Relaxed structures: SnWO5

In SnWO5, every Sn atom was replaced by Ti, V, Zr or Nb. Each began in the structure of SnWO5, and the atoms and the lattice relaxed within its symmetry.

SnWO5 (I4mm), unstable to distortion according to a learned potential, relaxed in LDA (SIESTA):
{"group": "I4mm", "cell": {"a": 5.286, "c": 9.275}, "sites": [["O", "2a", 0, 0, 0.0095], ["O", "8c", 0.2403, 0.2403, 0.2488], ["Sn", "2a", 0, 0, 0.7934], ["W", "2a", 0, 0, 0.202]]}

VWO5 (I4mm), unstable to distortion according to a learned potential, relaxed in LDA (SIESTA):
{"group": "I4mm", "cell": {"a": 5.057, "c": 8.824}, "sites": [["O", "2a", 0, 0, 0.9967], ["O", "8c", 0.2471, 0.2471, 0.7514], ["V", "2a", 0, 0, 0.7962], ["W", "2a", 0, 0, 0.2013]]}

NbWO5 (I4mm), unstable to distortion according to a learned potential, relaxed in LDA (SIESTA):
{"group": "I4mm", "cell": {"a": 5.22, "c": 9.256}, "sites": [["Nb", "2a", 0, 0, 0.7989], ["O", "2a", 0, 0, 0.0039], ["O", "8c", 0.2461, 0.2461, 0.2492], ["W", "2a", 0, 0, 0.2006]]}

VWO5 (I4mm), held on the lattice of SnWO5, spin-polarized, relaxed in r2SCAN (VASP):
{"group": "I4mm", "cell": {"a": 5.297, "c": 9.294}, "sites": [["O", "2a", 0, 0, 0.0023], ["O", "8c", 0.2483, 0.2483, 0.2509], ["V", "2a", 0, 0, 0.7946], ["W", "2a", 0, 0, 0.1997]]}

VWO5 (I4mm), held on the lattice of SnWO5, spin-polarized, relaxed in LDA (SIESTA) (doubtful):
{"group": "I4mm", "cell": {"a": 5.286, "c": 9.276}, "sites": [["O", "2a", 0, 0, 0.0002], ["O", "8c", 0.2498, 0.2498, 0.7505], ["V", "2a", 0, 0, 0.7975], ["W", "2a", 0, 0, 0.2003]]}
